Relaxed structures: Au4Zn3In

One point defect at a time was put into Au4Zn3In: Zn vacancy (site 2 of 3); Au vacancy; Zn-on-Au antisite. The perfect cell has 32 atoms. Its lattice was held, and the atoms relaxed.

A neutral Au vacancy in Au4Zn3In (P4/mmm), 32-atom cell, relaxed in r2SCAN:
{"group": "Imm2", "cell": {"a": 9.008, "b": 9.008, "c": 13.157}, "sites": [["Au", "2a", 0, 0, 0.1281], ["Au", "2a", 0, 0, 0.3776], ["Au", "2a", 0, 0, 0.8934], ["Au", "2b", 0, 0.5, 0.128], ["Au", "2b", 0, 0.5, 0.3571], ["Au", "2b", 0, 0.5, 0.5999], ["Au", "2b", 0, 0.5, 0.9051], ["Au", "8e", 0.2183, 0.2489, 0.6141], ["Au", "8e", 0.2318, 0.2533, 0.8869], ["In", "4c", 0.2208, 0, 0.7411], ["In", "4c", 0.2373, 0.5, 0.7503], ["Zn", "4c", 0.2283, 0, 0.5082], ["Zn", "4c", 0.2484, 0.5, 0.4957], ["Zn", "4d", 0, 0.2471, 0.2461], ["Zn", "4d", 0, 0.2489, 0.0222], ["Zn", "4d", 0, 0.2533, 0.477], ["Zn", "4d", 0, 0.2585, 0.7547]]}

A neutral Au vacancy in Au4Zn3In (P4/mmm), 32-atom cell, relaxed in PBEsol:
{"group": "Imm2", "cell": {"a": 8.947, "b": 8.947, "c": 13.068}, "sites": [["Au", "2a", 0, 0, 0.1195], ["Au", "2a", 0, 0, 0.388], ["Au", "2a", 0, 0, 0.8901], ["Au", "2b", 0, 0.5, 0.1245], ["Au", "2b", 0, 0.5, 0.3613], ["Au", "2b", 0, 0.5, 0.6093], ["Au", "2b", 0, 0.5, 0.8962], ["Au", "8e", 0.2328, 0.2518, 0.6156], ["Au", "8e", 0.2432, 0.2512, 0.8845], ["In", "4c", 0.2233, 0, 0.7407], ["In", "4c", 0.2474, 0.5, 0.7517], ["Zn", "4c", 0.2376, 0, 0.5085], ["Zn", "4c", 0.2445, 0.5, 0.495], ["Zn", "4d", 0, 0.2465, 0.2468], ["Zn", "4d", 0, 0.2509, 0.0112], ["Zn", "4d", 0, 0.2524, 0.4903], ["Zn", "4d", 0, 0.2588, 0.7534]]}

A neutral Zn-on-Au antisite in Au4Zn3In (P4/mmm), 32-atom cell, relaxed in r2SCAN:
32
Lattice="0 0 -9.008 -9.008 0 0 -4.504 6.5784 -4.504" pbc="T T T"
Au -11.262 5.095 -11.454
Au -6.754 5.095 -11.454
Zn -6.73 0.325 -9.008
Zn -2.278 0.325 -9.008
Au -9.008 1.656 -9.008
Au -4.504 1.718 -9.008
Zn -11.194 3.263 -9.008
Zn -6.822 3.263 -9.008
Au -4.504 4.652 -9.008
Au -9.008 5.126 -9.008
Zn -11.417 6.203 -9.008
Zn -6.599 6.203 -9.008
Zn -4.504 0.024 -6.837
Zn -9.008 0.002 -6.7
In -9.008 3.291 -6.731
Au -11.262 5.095 -6.562
Au -6.754 5.095 -6.562
In -4.504 3.281 -6.527
Au -6.689 1.485 -6.424
Au -2.319 1.485 -6.424
Zn -4.504 1.241 -4.504
Au -9.008 1.439 -4.504
Zn -11.188 3.363 -4.504
Zn -6.828 3.363 -4.504
Au -9.008 5.14 -4.504
Au -4.504 5.299 -4.504
Au -6.689 1.485 -2.584
Au -2.319 1.485 -2.584
In -4.504 3.281 -2.481
Zn -9.008 0.002 -2.308
In -9.008 3.291 -2.277
Zn -4.504 0.024 -2.171

A neutral Zn-on-Au antisite in Au4Zn3In (P4/mmm), 32-atom cell, relaxed in PBEsol:
32
Lattice="0 0 -8.9473 -8.9473 0 0 -4.4736 6.534 -4.4736" pbc="T T T"
Au -11.183 5.043 -11.33
Au -6.711 5.043 -11.33
In -8.947 3.272 -11.165
Zn -4.474 6.526 -11.113
Zn -6.665 0.246 -8.947
Zn -2.282 0.246 -8.947
Au -8.947 1.575 -8.947
Au -4.474 1.71 -8.947
Zn -11.115 3.242 -8.947
Zn -6.779 3.242 -8.947
Au -4.474 4.673 -8.947
Au -8.947 5.126 -8.947
Zn -11.334 6.252 -8.947
Zn -6.56 6.252 -8.947
Zn -4.474 0.026 -6.8
Zn -4.474 6.526 -6.781
In -8.947 3.272 -6.73
Au -11.183 5.043 -6.564
Au -6.711 5.043 -6.564
Au -6.667 1.49 -6.456
Au -2.28 1.49 -6.456
In -4.474 3.253 -6.508
Zn -4.474 1.267 -4.474
Au -8.947 1.499 -4.474
Zn -11.14 3.328 -4.474
Zn -6.754 3.328 -4.474
Au -8.947 5.052 -4.474
Au -4.474 5.222 -4.474
Au -6.667 1.49 -2.491
Au -2.28 1.49 -2.491
In -4.474 3.253 -2.44
Zn -4.474 0.026 -2.147
